Relaxed structures: HfZrSi2O8

Biaxial strain was applied to HfZrSi2O8 in the (110) plane. Positive strain is tensile. The atoms and the rest of the lattice relaxed, so that the only stress is the imposed one.

HfZrSi2O8 (I-4m2), -1% biaxial strain in the (110) plane, relaxed in PBE (VASP):
{"group": "F222", "cell": {"a": 5.958, "b": 9.309, "c": 9.513}, "sites": [["Hf", "4d", 0.25, 0.25, 0.75], ["O", "16k", 0.0677, 0.1579, 0.1587], ["O", "16k", 0.1802, 0.093, 0.5923], ["Si", "4b", 0, 0, 0.5], ["Si", "4c", 0.25, 0.25, 0.25], ["Zr", "4a", 0, 0, 0]]}

HfZrSi2O8 (I-4m2), -0.5% biaxial strain in the (110) plane, relaxed in PBE (VASP):
{"group": "F222", "cell": {"a": 5.988, "b": 9.356, "c": 9.458}, "sites": [["Hf", "4d", 0.25, 0.25, 0.75], ["O", "16k", 0.0678, 0.1581, 0.1585], ["O", "16k", 0.1801, 0.0928, 0.5925], ["Si", "4b", 0, 0, 0.5], ["Si", "4c", 0.25, 0.25, 0.25], ["Zr", "4a", 0, 0, 0]]}

HfZrSi2O8 (I-4m2), +0.5% biaxial strain in the (110) plane, relaxed in PBE (VASP):
{"group": "F222", "cell": {"a": 6.048, "b": 9.348, "c": 9.45}, "sites": [["Hf", "4c", 0.25, 0.25, 0.25], ["O", "16k", 0.0682, 0.1582, 0.8415], ["O", "16k", 0.1798, 0.0928, 0.4075], ["Si", "4b", 0, 0, 0.5], ["Si", "4d", 0.25, 0.25, 0.75], ["Zr", "4a", 0, 0, 0]]}

HfZrSi2O8 (I-4m2), +1% biaxial strain in the (110) plane, relaxed in PBE (VASP):
{"group": "F222", "cell": {"a": 6.078, "b": 9.294, "c": 9.497}, "sites": [["Hf", "4c", 0.25, 0.25, 0.25], ["O", "16k", 0.0684, 0.158, 0.8414], ["O", "16k", 0.1796, 0.0929, 0.4076], ["Si", "4b", 0, 0, 0.5], ["Si", "4d", 0.25, 0.25, 0.75], ["Zr", "4a", 0, 0, 0]]}

HfZrSi2O8 (I-4m2), +1% biaxial strain in the (110) plane, other dimensions held, relaxed in PBE (VASP):
{"group": "F222", "cell": {"a": 6.078, "b": 9.403, "c": 9.497}, "sites": [["Hf", "4c", 0.25, 0.25, 0.25], ["O", "16k", 0.0681, 0.1585, 0.8413], ["O", "16k", 0.1799, 0.0925, 0.4078], ["Si", "4b", 0, 0, 0.5], ["Si", "4d", 0.25, 0.25, 0.75], ["Zr", "4a", 0, 0, 0]]}
